Relaxed structures from a DFT study of interstitial Au in InP (F-43m)

They can include metastable forms and reference structures, such as a clean host or a free molecule. Learned potentials proposed many of the starting structures, and made any amorphous part.

A periodic cell (AuIn27P27, charge +1), relaxed in r2SCAN+rVV10:
55
Lattice="-8.8286 0 8.8286 0 8.8286 8.8286 -8.8286 8.8286 0" pbc="T T T"
In -2.86 2.86 0.024
In -5.866 5.875 0.034
In -2.857 0.001 2.859
In -5.871 2.94 2.95
In -0.017 2.859 2.861
In -8.798 5.882 2.946
In -5.889 8.803 2.948
In -2.944 5.88 2.95
P -4.412 4.411 4.419
P -7.359 7.353 4.432
P -10.296 10.283 4.409
In -5.872 0.024 5.872
In -8.806 2.938 5.892
In -2.944 2.939 5.873
In -5.885 5.883 5.888
In -0.028 5.877 5.868
In -11.563 5.952 5.945
In -8.828 8.833 5.881
In -2.944 8.807 5.893
In -5.946 11.571 5.945
P -10.309 13.232 7.345
P -7.359 4.419 7.364
P -10.268 7.438 7.447
P -4.427 7.353 7.363
P -13.237 10.303 7.35
P -7.435 10.275 7.44
In -5.889 2.936 8.806
In -8.83 5.873 8.832
In -2.942 5.884 8.801
In -5.877 8.834 8.829
In -11.802 8.887 8.885
In -8.881 11.814 8.882
P -10.296 4.408 10.303
P -13.233 7.351 10.316
P -7.444 7.441 10.268
P -16.16 10.252 10.266
P -4.407 10.284 10.304
P -13.253 13.246 10.264
P -7.341 13.23 10.315
P -10.257 16.142 10.263
P -10.359 10.365 10.361
In -5.945 5.951 11.562
In -8.884 8.888 11.802
In -11.836 11.838 11.835
P -10.31 7.354 13.24
P -7.35 10.305 13.241
P -16.256 13.209 13.194
P -13.207 16.244 13.203
P -13.251 10.263 13.256
P -10.263 13.244 13.255
Au -14.171 14.161 14.179
P -10.261 10.254 16.168
P -16.144 16.139 16.151
P -13.193 13.204 16.264
In -17.611 17.607 17.614

A periodic cell (AuIn27P27, charge -1), relaxed in r2SCAN+rVV10:
55
Lattice="-8.8286 0 8.8286 0 8.8286 8.8286 -8.8286 8.8286 0" pbc="T T T"
In -2.911 2.918 0.038
In -0.1 0.084 0.102
In -2.846 0.08 2.855
In -0.048 2.9 2.9
P -4.418 4.411 4.419
P -7.362 7.362 4.411
P -10.296 10.314 4.42
In -5.889 5.896 5.885
In -8.841 8.838 5.882
In -11.784 11.759 5.891
In -5.891 11.755 5.883
In -8.806 14.719 5.917
P -13.26 10.264 7.341
P -7.354 4.413 7.357
P -10.302 7.351 7.353
P -4.413 7.36 7.363
P -7.365 10.289 7.368
P -10.308 13.226 7.364
In -8.823 5.9 8.831
In -11.778 8.824 8.825
In -5.884 8.835 8.844
In -14.71 11.759 8.818
In -8.839 11.767 8.84
In -11.77 14.718 8.834
In -5.917 14.727 8.815
P -10.302 4.442 10.301
P -7.343 7.346 10.314
P -13.25 7.351 10.3
P -16.182 10.315 10.306
P -10.299 10.275 10.308
P -4.42 10.315 10.297
P -13.241 13.228 10.297
P -7.361 13.227 10.312
P -10.304 16.182 10.302
In -11.774 5.899 11.779
In -14.721 8.838 11.76
In -8.82 8.821 11.784
In -11.765 11.768 11.767
In -5.893 11.756 11.786
In -14.691 14.716 11.805
In -8.836 14.719 11.766
P -13.095 16.287 13.103
P -13.234 10.286 13.238
P -16.268 13.151 13.169
P -10.289 13.226 13.242
P -10.292 7.346 13.259
P -7.336 10.262 13.268
In -11.759 8.835 14.721
In -8.816 11.757 14.712
In -11.785 14.724 14.688
Au -14.731 14.76 14.709
In -14.716 17.548 14.722
P -10.31 10.318 16.185
P -13.179 13.173 16.253
P -16.338 16.29 16.342

A periodic cell (AuIn27P27, atomic moments summing to 0.6 μB), relaxed in r2SCAN+rVV10:
55
Lattice="-8.8286 0 8.8286 0 8.8286 8.8286 -8.8286 8.8286 0" pbc="T T T"
In -0.031 0.017 0.039
In -2.886 2.888 0.037
In -5.874 5.867 0.035
In -2.873 0.036 2.888
In -0.035 2.89 2.884
P -4.405 4.403 4.408
P -7.345 7.344 4.403
P -10.287 10.298 4.418
In -11.72 5.875 5.871
In -5.877 5.879 5.876
In -0.023 5.868 5.877
In -8.818 8.82 5.87
In -5.877 11.712 5.872
In -11.77 11.761 5.878
P -7.343 4.399 7.345
P -4.401 7.343 7.347
P -13.233 10.275 7.344
P -10.282 7.354 7.352
P -7.354 10.275 7.358
P -10.298 13.218 7.357
In -8.81 5.881 8.81
In -11.76 8.822 8.817
In -5.869 8.818 8.821
In -14.698 11.757 8.809
In -8.819 11.758 8.819
In -11.759 14.709 8.82
P -10.293 4.437 10.292
P -7.348 7.35 10.286
P -13.227 7.356 10.296
P -16.164 10.291 10.285
P -10.281 10.277 10.287
P -4.417 10.292 10.296
P -13.221 13.217 10.283
P -7.357 13.215 10.303
P -10.289 16.167 10.292
In -5.868 5.873 11.729
In -11.768 5.891 11.773
In -14.708 8.823 11.76
In -8.812 8.818 11.763
In -11.748 11.755 11.75
In -5.878 11.76 11.773
In -8.82 14.708 11.762
P -10.289 7.355 13.233
P -13.218 10.281 13.22
P -7.342 10.275 13.238
P -16.227 13.179 13.178
P -10.279 13.215 13.225
P -13.168 16.218 13.171
In -11.76 8.823 14.71
In -8.81 11.755 14.702
Au -14.689 14.673 14.699
In -14.703 17.632 14.704
P -10.283 10.287 16.169
P -13.179 13.179 16.228
P -16.226 16.202 16.234

A periodic cell (AuIn27P27, charge +1), relaxed in r2SCAN+rVV10:
55
Lattice="-8.8286 0 8.8286 0 8.8286 8.8286 -8.8286 8.8286 0" pbc="T T T"
In -0.031 0.035 0.024
In -2.96 2.97 0.018
In -5.936 5.916 0.019
In -5.87 3.03 2.938
In -2.966 0.041 2.962
In -0.017 2.951 2.969
In -8.866 5.925 2.959
In -5.925 8.854 2.96
P -4.394 4.492 4.396
P -7.383 7.376 4.423
P -10.327 10.329 4.433
In -5.926 0.026 5.901
In -8.864 2.989 5.913
In -2.942 3.021 5.869
In -0.025 5.924 5.921
In -5.866 5.953 5.87
In -8.861 8.849 5.871
In -2.966 8.864 5.928
In -5.944 11.765 5.944
P -7.301 4.414 7.314
P -10.357 7.339 7.305
P -13.298 10.392 7.301
P -4.423 7.382 7.387
P -7.408 10.295 7.413
P -10.328 13.287 7.379
In -8.784 5.723 8.816
In -11.976 8.89 8.78
In -5.904 2.966 8.861
In -2.962 5.921 8.859
In -5.861 8.859 8.866
In -8.867 11.836 8.855
Au -9.294 8.363 9.327
P -10.311 4.416 10.326
P -13.29 7.381 10.313
P -16.205 10.325 10.315
P -4.422 10.343 10.329
P -10.381 10.392 10.336
P -13.266 13.264 10.321
P -7.393 13.281 10.325
P -10.33 16.221 10.325
P -7.29 7.358 10.375
In -11.75 5.963 11.75
In -11.874 11.817 11.87
In -14.709 14.66 11.879
In -8.823 8.937 11.978
P -10.32 7.395 13.289
P -13.299 10.296 13.297
P -7.316 10.413 13.292
P -16.232 13.237 13.301
P -10.327 13.267 13.262
P -13.271 16.224 13.264
In -11.882 14.671 14.703
P -10.315 10.334 16.207
P -13.3 13.241 16.23
P -16.213 16.226 16.207

A periodic cell (AuIn27P27, charge +1), relaxed in r2SCAN+rVV10:
55
Lattice="-8.8286 0 8.8286 0 8.8286 8.8286 -8.8286 8.8286 0" pbc="T T T"
In -3.165 5.964 2.891
In -8.771 11.529 2.888
In -8.836 5.877 2.96
In -5.892 8.826 2.975
P -4.455 4.418 4.417
P -7.361 7.345 4.421
P -10.299 10.246 4.423
In -2.88 3.012 5.835
In -5.839 0.061 5.873
In -5.921 5.873 5.906
In -8.837 8.789 5.905
In -3.034 8.828 5.977
In -5.89 11.686 5.982
In -8.782 14.806 6.102
P -13.184 10.365 7.312
P -7.378 4.395 7.365
P -10.317 7.337 7.367
P -4.458 7.311 7.41
P -7.397 10.25 7.41
P -10.295 13.258 7.405
In -5.835 2.982 8.792
In -8.853 5.866 8.821
In -0.028 8.83 8.845
In -11.745 8.886 8.787
In -3.05 11.682 8.834
In -5.901 14.695 8.84
In -5.939 8.774 8.879
In -8.839 11.77 8.861
In -11.784 14.708 8.876
P -10.361 4.369 10.238
P -13.29 7.442 10.218
P -16.101 10.257 10.227
P -7.4 7.308 10.349
P -4.468 10.242 10.346
P -10.31 10.305 10.324
P -13.242 13.23 10.335
P -7.362 13.243 10.314
P -10.296 16.176 10.319
In -8.847 8.844 11.792
In -11.777 11.769 11.801
In -5.918 11.763 11.788
In -14.701 14.704 11.806
In -11.786 17.623 11.788
Au -9.423 5.235 12.358
P -10.347 7.412 13.291
P -13.256 10.288 13.265
P -7.377 10.3 13.263
P -16.126 13.211 13.309
P -10.308 13.235 13.263
P -13.245 16.172 13.272
In -8.854 11.762 14.731
In -11.781 14.699 14.73
P -10.323 10.284 16.207
P -13.261 13.227 16.205
P -16.106 16.275 16.239

A periodic cell (AuIn27P27, atomic moments summing to 0.5 μB), relaxed in r2SCAN+rVV10:
55
Lattice="-8.8286 0 8.8286 0 8.8286 8.8286 -8.8286 8.8286 0" pbc="T T T"
In -5.176 5.039 0.675
In -2.968 5.774 2.89
In -8.823 5.95 2.912
P -4.456 4.377 4.406
P -7.344 7.391 4.39
P -10.314 10.315 4.369
In -0.032 5.84 5.821
In -8.838 8.858 5.842
In -2.95 2.954 5.86
In -5.897 5.897 5.858
In -11.771 5.952 5.859
P -7.374 4.419 7.311
P -10.29 7.392 7.338
P -4.425 7.364 7.32
P -13.261 10.311 7.303
P -7.357 10.303 7.327
P -10.305 13.238 7.333
In -5.899 2.956 8.783
In -8.827 5.897 8.79
In -2.95 5.9 8.788
Au -14.717 7.441 8.794
In -5.885 8.842 8.801
In -11.688 8.959 8.775
In -8.799 11.801 8.788
P -10.279 4.376 10.23
P -7.365 7.364 10.261
P -16.206 10.31 10.251
P -4.411 10.305 10.268
P -10.261 10.377 10.289
P -13.255 13.252 10.253
P -10.306 16.201 10.252
P -7.419 13.172 10.379
P -13.047 7.64 10.462
In -8.822 2.952 11.732
In -5.895 5.898 11.73
In -8.877 8.805 11.721
In -2.953 8.829 11.733
In -11.767 11.831 11.746
In -14.734 8.957 11.823
In -5.939 11.686 11.806
P -10.334 7.303 13.177
P -7.439 10.278 13.205
P -16.178 13.238 13.206
P -10.306 13.317 13.207
P -13.265 16.2 13.206
P -13.22 10.374 13.252
In -11.789 8.802 14.638
In -5.923 8.875 14.621
In -14.723 11.8 14.712
In -8.858 11.811 14.652
P -16.358 16.332 15.986
P -10.302 10.276 16.071
P -13.131 13.17 16.088
In -8.89 8.875 17.592
In -11.702 11.686 17.569

A periodic cell (AuIn27P27, atomic moments summing to 0.6 μB), relaxed in r2SCAN+rVV10:
55
Lattice="-8.8286 0 8.8286 0 8.8286 8.8286 -8.8286 8.8286 0" pbc="T T T"
In -0.08 2.931 2.913
In -5.939 8.794 2.923
P -4.46 4.434 4.382
P -7.419 7.36 4.405
P -10.367 10.3 4.404
In -2.998 2.971 5.863
In -5.927 5.904 5.859
In -8.889 8.843 5.867
In -5.92 11.777 5.892
P -7.412 4.439 7.323
P -10.358 7.367 7.335
P -4.456 7.393 7.297
P -13.289 10.303 7.321
P -7.406 10.302 7.331
P -10.309 13.262 7.282
In -2.881 5.98 8.68
In -0.08 8.8 8.729
In -5.94 2.961 8.761
In -8.879 5.908 8.799
In -11.826 8.849 8.8
In -5.918 8.848 8.79
In -8.867 11.805 8.778
P -13.174 13.355 10.14
P -16.3 10.239 10.223
P -10.323 10.309 10.243
P -10.342 4.426 10.269
P -13.283 7.361 10.267
P -7.391 7.37 10.254
P -4.458 10.318 10.266
P -7.404 13.267 10.262
P -10.338 16.216 10.262
Au -14.6 11.802 11.62
In -11.809 5.901 11.741
In -5.891 5.913 11.695
In -8.858 8.848 11.723
In -2.991 8.847 11.734
In -11.739 11.82 11.705
In -5.931 11.801 11.73
In -8.874 14.749 11.724
P -10.32 7.368 13.188
P -7.398 10.321 13.2
P -16.24 13.258 13.218
P -10.333 13.282 13.214
P -13.283 16.198 13.205
P -13.232 10.273 13.251
In -8.864 5.915 14.669
In -11.755 8.811 14.691
In -5.931 8.848 14.666
In -8.866 11.802 14.666
In -11.823 14.737 14.682
P -10.339 10.34 16.139
P -16.219 16.195 16.133
P -13.278 13.264 16.162
In -11.812 11.793 17.627
In -14.762 14.739 17.619

A periodic cell (AuIn27P27, charge -1), relaxed in r2SCAN+rVV10:
55
Lattice="-8.8286 0 8.8286 0 8.8286 8.8286 -8.8286 8.8286 0" pbc="T T T"
In -4.994 4.897 0.86
In -3.032 5.704 2.827
In -8.842 5.951 2.909
P -7.355 7.403 4.389
P -10.309 10.331 4.372
P -4.483 4.374 4.465
In -11.773 5.951 5.841
In -2.964 2.95 5.872
In -5.908 5.914 5.876
In -8.829 8.879 5.852
P -7.379 4.415 7.306
P -10.293 7.403 7.327
P -4.423 7.382 7.323
P -13.269 10.3 7.303
P -7.353 10.341 7.329
P -10.31 13.241 7.327
In -5.9 2.951 8.78
In -8.808 5.915 8.777
In -2.946 5.909 8.786
Au -14.678 7.279 8.829
In -5.878 8.87 8.804
In -11.702 8.966 8.778
In -8.796 11.831 8.814
P -10.222 4.376 10.2
P -16.209 10.302 10.241
P -7.358 7.382 10.261
P -10.259 10.378 10.284
P -4.426 10.358 10.254
P -13.259 13.259 10.251
P -10.318 16.226 10.255
P -7.432 13.23 10.358
P -13.045 7.688 10.465
In -8.811 2.953 11.716
In -5.894 5.91 11.737
In -8.905 8.788 11.726
In -2.971 8.875 11.712
In -11.774 11.818 11.742
In -14.734 8.965 11.806
In -5.994 11.72 11.824
P -10.38 7.257 13.13
P -7.455 10.246 13.218
P -16.184 13.243 13.198
P -10.314 13.314 13.196
P -13.256 16.227 13.196
P -13.23 10.375 13.255
In -8.878 5.856 14.632
In -11.786 8.786 14.605
In -8.867 11.803 14.643
In -5.938 8.846 14.656
In -14.7 11.832 14.715
P -16.312 16.246 16.032
P -10.293 10.246 16.054
P -13.154 13.231 16.077
In -11.687 11.721 17.514
In -8.859 8.848 17.576

A periodic cell (AuIn64P64, charge +1), relaxed in r2SCAN+rVV10:
129
Lattice="-11.7714 0 11.7714 0 11.7714 11.7714 -11.7714 11.7714 0" pbc="T T T"
In -5.8 5.804 0.026
In -8.82 8.827 0.035
In -5.872 2.938 2.938
In -8.821 5.886 2.946
In -2.938 5.874 2.938
In -11.769 8.834 2.948
In -5.885 8.825 2.947
In -8.832 11.775 2.95
P -4.411 4.411 4.41
P -7.354 7.355 4.415
P -10.297 10.3 4.419
P -13.237 13.235 4.407
In -5.8 0.023 5.798
In -0.026 5.804 5.798
In -8.821 2.948 5.882
In -2.938 2.938 5.871
In -11.76 5.887 5.884
In -5.882 5.884 5.881
In -14.681 8.831 5.88
In -8.826 8.829 5.886
In -2.947 8.825 5.884
In -11.768 11.771 5.884
In -5.886 11.765 5.885
In -8.831 14.686 5.88
P -7.353 4.415 7.352
P -10.298 7.359 7.358
P -4.415 7.355 7.353
P -13.238 10.306 7.365
P -7.358 10.3 7.358
P -16.179 13.241 7.352
P -10.305 13.24 7.365
P -13.243 16.179 7.35
In -8.824 0.037 8.821
In -5.883 2.947 8.819
In -11.771 2.951 8.831
In -14.683 5.882 8.83
In -8.825 5.889 8.824
In -2.946 5.886 8.819
In -11.765 8.832 8.829
In -5.887 8.829 8.824
In -0.036 8.829 8.818
In -14.692 11.797 8.823
In -8.831 11.767 8.829
In -2.951 11.776 8.831
In -11.793 14.698 8.822
In -5.881 14.687 8.83
In -17.445 8.893 8.883
In -8.886 17.452 8.882
P -10.298 4.419 10.296
P -13.239 7.366 10.305
P -7.358 7.359 10.296
P -10.304 10.305 10.303
P -4.419 10.3 10.296
P -7.366 13.241 10.304
P -19.126 13.259 10.299
P -13.248 13.253 10.315
P -16.183 16.184 10.289
P -13.258 19.129 10.296
P -16.134 10.382 10.381
P -10.377 16.141 10.377
In -14.688 2.919 11.769
In -8.832 2.951 11.768
In -11.769 5.886 11.767
In -5.885 5.886 11.758
In -14.693 8.825 11.793
In -8.83 8.832 11.763
In -2.949 8.834 11.767
In -17.685 11.818 11.813
In -11.773 11.776 11.771
In -5.885 11.772 11.766
In -14.724 14.729 11.78
In -8.822 14.699 11.791
In -11.813 17.692 11.812
P -13.236 4.409 13.236
P -16.179 7.355 13.245
P -10.306 7.366 13.237
P -13.25 10.32 13.248
P -7.365 10.307 13.236
P -22.063 13.227 13.225
P -4.407 13.235 13.236
P -10.317 13.254 13.246
P -19.124 16.186 13.232
P -7.351 16.179 13.244
P -16.185 19.124 13.23
P -13.225 22.061 13.224
P -19.125 10.305 13.26
P -16.192 13.272 13.267
P -13.268 16.197 13.267
P -10.299 19.128 13.258
In -11.77 2.918 14.687
In -8.832 5.882 14.68
In -11.795 8.826 14.69
In -5.881 8.832 14.679
In -14.726 11.785 14.724
In -8.825 11.798 14.689
In -2.916 11.768 14.686
In -17.666 14.742 14.737
In -11.782 14.73 14.722
In -14.739 17.67 14.737
P -10.383 10.384 16.13
P -22.045 16.15 16.149
P -19.131 19.131 16.147
P -16.149 22.041 16.148
P -13.244 7.355 16.178
P -16.184 10.295 16.184
P -19.123 13.237 16.186
P -7.353 13.241 16.178
P -13.269 13.272 16.19
P -16.223 16.226 16.221
P -10.291 16.185 16.183
P -13.232 19.124 16.185
In -8.886 8.894 17.442
In -11.815 11.819 17.682
In -14.739 14.742 17.664
In -17.698 17.701 17.694
P -13.261 10.307 19.124
P -16.186 13.237 19.123
P -10.301 13.26 19.124
P -19.129 16.152 19.128
P -13.234 16.187 19.123
P -22.149 19.101 19.08
P -16.15 19.13 19.129
P -19.094 22.147 19.087
Au -20.058 20.054 20.061
P -16.15 16.151 22.046
P -22.048 22.048 22.048
P -13.226 13.227 22.063
P -19.083 19.097 22.151
In -23.521 23.524 23.52

A periodic cell (AuIn64P64, atomic moments summing to 0.5 μB), relaxed in r2SCAN+rVV10:
129
Lattice="-11.7714 0 11.7714 0 11.7714 11.7714 -11.7714 11.7714 0" pbc="T T T"
In -8.824 8.824 0.006
In -8.825 5.89 2.946
In -11.765 8.825 2.947
In -14.698 11.763 2.946
In -8.828 11.768 2.944
In -2.939 5.883 2.955
In -5.885 8.836 2.95
In -11.759 14.707 2.96
P -4.42 4.414 4.413
P -7.354 7.363 4.417
P -10.299 10.302 4.418
P -13.243 13.245 4.415
In -2.948 2.943 5.883
In -11.77 5.925 5.902
In -5.886 5.887 5.885
In -8.82 8.836 5.886
In -2.942 8.826 5.886
In -11.764 11.79 5.882
In -5.885 11.765 5.886
In -8.826 14.711 5.883
In -11.77 17.652 5.885
P -13.245 10.324 7.334
P -7.358 4.414 7.351
P -10.287 7.375 7.373
P -4.414 7.355 7.357
P -7.354 10.305 7.363
P -16.191 13.243 7.351
P -10.294 13.251 7.359
P -13.245 16.184 7.354
In -5.889 2.942 8.823
In -8.816 5.884 8.831
In -2.943 5.884 8.828
Au -14.747 7.4 8.795
In -5.885 8.826 8.829
In -11.691 8.936 8.806
In -20.596 11.762 8.844
In -14.715 11.778 8.827
In -8.801 11.803 8.829
In -2.929 11.754 8.842
In -11.769 14.72 8.828
In -5.893 14.678 8.819
In -11.764 20.591 8.827
In -14.025 4.983 9.516
P -10.269 4.368 10.271
P -7.356 7.356 10.303
P -16.208 10.324 10.298
P -4.414 10.289 10.306
P -10.255 10.364 10.317
P -19.127 13.245 10.3
P -7.352 13.243 10.32
P -13.244 13.251 10.298
P -16.189 16.184 10.297
P -10.297 16.189 10.301
P -13.243 19.126 10.3
P -13.086 7.597 10.456
In -11.79 5.77 11.752
In -17.639 5.925 11.772
In -8.854 8.807 11.768
In -5.913 11.732 11.775
In -17.66 11.789 11.778
In -11.762 11.805 11.78
In -20.583 14.707 11.783
In -14.715 14.72 11.773
In -8.816 14.733 11.777
In -17.658 17.652 11.772
In -11.77 17.659 11.773
In -14.716 20.591 11.777
In -11.767 23.528 11.775
In -14.736 8.936 11.852
In -2.987 14.596 11.871
P -10.333 7.311 13.209
P -19.124 10.302 13.243
P -7.385 10.267 13.245
P -22.07 13.238 13.244
P -16.183 13.251 13.248
P -13.242 16.189 13.245
P -7.346 16.216 13.238
P -16.189 19.121 13.248
P -10.297 19.128 13.245
P -13.238 22.06 13.245
P -13.271 4.368 13.274
P -16.169 7.374 13.256
P -13.225 10.364 13.288
P -4.468 13.167 13.298
P -10.289 13.27 13.253
P -19.126 16.187 13.251
In -8.838 5.893 14.704
In -11.774 8.807 14.689
In -5.896 8.818 14.716
In -14.713 11.803 14.741
In -8.834 11.767 14.708
In -17.66 14.711 14.716
In -11.765 14.734 14.726
In -5.899 14.727 14.712
In -14.709 17.661 14.718
P -16.215 22.118 16.14
P -13.239 7.356 16.187
P -16.178 10.304 16.188
P -10.296 10.267 16.157
P -19.126 13.237 16.188
P -13.222 13.243 16.19
P -7.372 13.257 16.169
P -22.062 16.187 16.188
P -16.17 16.168 16.18
P -10.304 16.216 16.196
P -19.129 19.105 16.184
P -13.249 19.142 16.192
In -11.767 11.732 17.63
In -5.9 11.793 17.643
In -14.723 14.678 17.649
In -8.831 14.726 17.643
In -17.673 17.591 17.64
In -20.597 20.589 17.646
In -14.736 20.672 17.581
P -16.37 19.317 18.944
P -13.128 16.048 19.042
P -13.236 10.289 19.128
P -16.177 13.219 19.136
P -10.244 13.167 19.075
P -19.134 16.168 19.144
P -22.065 19.121 19.125
P -19.173 22.117 19.099
In -11.671 14.595 20.555
In -20.595 17.66 20.606
In -17.733 20.672 20.579
P -13.235 13.233 22.079
P -19.122 19.141 22.065
P -22.069 22.06 22.076
P -16.271 16.049 22.185

A periodic cell (AuIn64P64, charge -1), relaxed in r2SCAN+rVV10:
129
Lattice="-11.7714 0 11.7714 0 11.7714 11.7714 -11.7714 11.7714 0" pbc="T T T"
In -8.823 8.825 0.005
In -5.878 8.825 2.946
In -8.83 11.77 2.943
In -8.822 5.886 2.95
In -2.939 5.879 2.968
In -11.769 8.825 2.951
In -11.762 14.695 2.987
P -4.428 4.406 4.417
P -7.353 7.363 4.42
P -10.294 10.297 4.42
P -13.248 13.225 4.426
In -2.951 2.935 5.883
In -11.778 5.902 5.907
In -5.889 5.88 5.885
In -8.827 8.825 5.895
In -2.941 8.831 5.891
In -11.768 11.776 5.886
In -5.879 11.772 5.895
In -8.826 14.707 5.889
In -11.772 17.647 5.885
P -7.357 4.406 7.346
P -13.249 10.318 7.325
P -10.293 7.367 7.38
P -4.416 7.354 7.357
P -7.352 10.302 7.36
P -16.19 13.233 7.354
P -10.294 13.239 7.362
P -13.246 16.176 7.357
In -5.891 2.935 8.822
In -8.805 5.88 8.834
Au -14.71 7.278 8.833
In -5.883 8.831 8.833
In -11.696 8.954 8.809
In -14.716 11.76 8.829
In -8.792 11.799 8.835
In -2.924 11.774 8.85
In -11.769 14.708 8.832
In -5.89 14.694 8.838
In -14.716 17.652 8.829
In -8.821 17.656 8.838
In -11.766 20.594 8.828
In -13.861 4.886 9.684
P -10.216 4.342 10.267
P -7.349 7.359 10.304
P -16.22 10.318 10.295
P -4.411 10.296 10.306
P -10.237 10.361 10.32
P -19.118 13.224 10.296
P -13.244 13.235 10.302
P -7.351 13.239 10.321
P -16.187 16.176 10.298
P -10.298 16.182 10.305
P -13.243 19.124 10.302
P -13.078 7.678 10.466
In -11.881 5.694 11.664
In -17.637 5.902 11.766
In -8.877 8.775 11.781
In -14.736 8.954 11.848
In -5.922 11.724 11.781
In -17.66 11.776 11.777
In -11.761 11.784 11.784
In -0.004 11.768 11.769
In -20.558 14.694 11.781
In -14.713 14.708 11.776
In -8.812 14.726 11.784
In -17.66 17.647 11.773
In -11.769 17.656 11.777
In -14.717 20.594 11.779
In -3.012 14.626 11.871
P -10.376 7.252 13.169
P -7.395 10.249 13.243
P -22.07 13.243 13.246
P -13.24 16.182 13.247
P -7.348 16.211 13.249
P -16.187 19.117 13.247
P -10.297 19.128 13.249
P -13.236 22.062 13.246
P -13.277 4.342 13.329
P -16.164 7.367 13.251
P -19.125 10.297 13.251
P -13.225 10.362 13.306
P -16.184 13.239 13.25
P -4.47 13.155 13.3
P -10.291 13.262 13.254
P -19.12 16.182 13.259
In -8.858 5.894 14.687
In -11.765 8.776 14.668
In -8.837 11.755 14.708
In -17.656 14.706 14.718
In -11.762 14.726 14.734
In -5.902 14.712 14.714
In -14.708 17.656 14.723
In -17.673 20.579 14.717
In -14.708 23.519 14.726
In -14.711 11.798 14.752
P -10.302 10.249 16.149
P -13.241 7.359 16.195
P -16.186 10.302 16.193
P -19.126 13.234 16.19
P -13.224 13.238 16.193
P -7.371 13.239 16.173
P -22.057 16.182 16.196
P -16.173 16.162 16.177
P -10.296 16.211 16.197
P -19.139 19.092 16.177
P -13.244 19.136 16.193
P -16.213 22.088 16.154
In -11.764 11.723 17.622
In -5.898 11.774 17.647
In -8.831 14.712 17.642
In -17.679 17.588 17.637
In -20.599 20.579 17.643
In -14.744 20.633 17.609
In -14.707 14.693 17.654
P -13.168 16.085 19.043
P -16.335 19.244 18.981
P -13.24 10.296 19.134
P -16.177 13.233 19.139
P -10.245 13.155 19.075
P -19.138 16.162 19.143
P -22.069 19.117 19.129
P -19.162 22.089 19.103
In -11.674 14.627 20.532
In -17.708 20.634 20.573
In -20.59 23.519 20.608
P -13.234 13.248 22.083
P -16.273 16.085 22.148
P -19.124 19.136 22.073
P -22.07 22.062 22.079

A periodic cell (AuIn64P64, charge +1), relaxed in r2SCAN+rVV10:
129
Lattice="-11.7714 0 11.7714 0 11.7714 11.7714 -11.7714 11.7714 0" pbc="T T T"
In -2.93 0.011 2.929
In -5.87 2.959 2.929
In -8.823 5.891 2.932
In -11.762 8.828 2.931
P -4.385 4.425 4.39
P -7.344 7.358 4.394
P -10.294 10.307 4.394
P -13.235 13.264 4.39
In -5.84 5.917 5.847
In -8.826 8.827 5.84
In -11.742 11.81 5.844
In -5.879 0.006 5.88
In -2.929 2.956 5.874
In -5.894 11.756 5.899
P -7.276 4.371 7.285
P -10.331 7.323 7.275
P -13.282 10.369 7.279
P -16.173 13.25 7.34
P -10.296 13.261 7.345
P -4.389 7.36 7.352
P -7.37 10.279 7.375
P -13.238 16.187 7.36
In -8.763 5.685 8.786
In -17.653 8.834 8.82
In -5.834 8.829 8.834
In -11.955 8.872 8.766
In -20.591 11.77 8.823
In -14.725 11.791 8.827
In -8.827 11.815 8.825
In -17.63 14.695 8.832
In -11.763 14.723 8.826
In -14.703 17.66 8.831
Au -9.287 8.322 9.32
P -10.294 4.382 10.303
P -7.26 7.326 10.349
P -13.263 7.354 10.294
P -16.179 10.305 10.289
P -4.388 10.311 10.299
P -10.336 10.374 10.32
P -19.117 13.239 10.292
P -13.241 13.247 10.292
P -7.346 13.261 10.294
P -16.175 16.179 10.299
P -10.294 16.192 10.295
P -13.235 19.13 10.299
In -11.735 5.919 11.738
In -5.843 11.815 11.742
In -14.689 2.966 11.759
In -17.656 5.89 11.764
In -20.592 8.832 11.764
In -14.729 8.833 11.769
In -23.536 11.767 11.769
In -17.649 11.771 11.769
In -11.843 11.809 11.844
In -20.591 14.685 11.776
In -14.707 14.711 11.778
In -8.825 14.725 11.763
In -11.765 17.659 11.768
In -14.703 20.6 11.768
In -17.614 17.569 11.86
In -8.784 8.894 11.969
P -13.207 4.446 13.21
P -16.182 7.355 13.235
P -19.12 10.3 13.235
P -22.069 13.237 13.243
P -16.18 13.238 13.243
P -10.29 13.249 13.241
P -4.387 13.268 13.234
P -13.236 16.185 13.239
P -7.356 16.188 13.237
P -16.175 19.129 13.247
P -10.292 19.13 13.235
P -13.237 22.068 13.241
P -10.297 7.358 13.271
P -13.262 10.279 13.265
P -7.279 10.377 13.286
P -19.146 16.153 13.275
In -11.761 2.963 14.693
In -14.687 5.899 14.691
In -17.645 8.835 14.702
In -11.771 8.837 14.738
In -20.587 11.774 14.704
In -14.725 11.772 14.73
In -8.826 11.8 14.731
In -17.648 14.691 14.734
In -11.773 14.714 14.71
In -14.708 17.648 14.713
In -20.594 17.655 14.738
In -17.635 20.597 14.728
P -13.234 7.357 16.19
P -16.19 10.296 16.195
P -10.286 10.309 16.183
P -19.126 13.229 16.196
P -13.236 13.24 16.184
P -7.336 13.256 16.177
P -22.071 16.187 16.189
P -16.181 16.182 16.186
P -10.29 16.181 16.175
P -19.119 19.136 16.184
P -13.241 19.132 16.176
P -16.177 22.088 16.174
In -20.589 14.724 17.65
In -8.826 14.702 17.635
In -11.844 17.579 17.614
In -14.73 20.599 17.63
In -14.699 8.838 17.653
In -8.821 8.835 17.657
In -11.764 11.775 17.655
In -14.725 14.696 17.652
In -23.537 17.66 17.662
In -17.651 17.658 17.653
P -13.23 10.303 19.126
P -16.19 13.232 19.128
P -10.285 13.244 19.121
P -19.122 16.192 19.123
P -13.261 16.157 19.144
P -22.063 19.134 19.124
P -16.18 19.135 19.118
P -19.118 22.078 19.12
In -14.697 11.78 20.592
In -17.648 14.725 20.589
In -11.768 14.693 20.593
In -20.593 17.664 20.594
In -14.731 17.653 20.589
In -23.534 20.603 20.598
P -13.232 13.241 22.073
P -16.184 16.189 22.068
P -19.12 19.133 22.063
P -22.062 22.074 22.066
